Tetragonal NiGa2Te4 from first principles

This crystal was modelled from FeGa2Te4 (P-42m; itself made from FeGa2Se4 by substitution) by replacing Fe by Ni.

PBE: plane-wave DFT (VASP), gave the structure
PET-OMat-S: machine-learned potential, relaxed for itself

Computing times, on virtual CPUs of a shared server
Method | k-points | One run
PBE (VASP) | 5×5×3 | 3.4 min on 4 CPUs
SCAN (VASP) | 5×5×3 | 6.6 min on 8 CPUs
PET-OMat-S | n/a | under 1 s on 1 CPU
One run is the wall time to compute the 14-atom cell from scratch, at fixed geometry with those k-points, plus any analysis of its bands, orbitals and charges, which differs between methods.

The properties listed below are for a state with no moment on Ni. The density of states is a broadened average over interpolated bands, and can be 20% or more from the value at the Fermi level itself.

The crystal is tetragonal (P-42m). Its 14-atom cell in fractional coordinates:
a, b, c = 5.799, 5.799, 12.309 Å; α, β, γ = 90°, 90°, 90°
Ni 0 0 0
Ni 0 0 0.5
Ga 0 0.5 0.25
Ga 0.5 0 0.25
Ga 0 0.5 0.75
Ga 0.5 0 0.75
Te 0.7433 0.7433 0.1112
Te 0.2567 0.2567 0.1112
Te 0.2567 0.7433 0.3888
Te 0.7433 0.2567 0.3888
Te 0.7433 0.7433 0.6112
Te 0.2567 0.2567 0.6112
Te 0.2567 0.7433 0.8888
Te 0.7433 0.2567 0.8888

At 0 K, PET-OMat-S finds no imaginary vibration in a supercell of 56 atoms.

Property | Method and value
Formation energy (eV/atom) | PBE gives −0.205, PET-OMat-S gives −0.219
Volume per atom (Å³) | PBE gives 29.57, PET-OMat-S gives 29.66
Bulk modulus (GPa) | PET-OMat-S gives 31
Density of states within 0.4 eV of E_F (states/eV per atom) | PBE gives 0.70

It has no band gap in PBE, and the states at the Fermi level are mainly Ni d and Te p.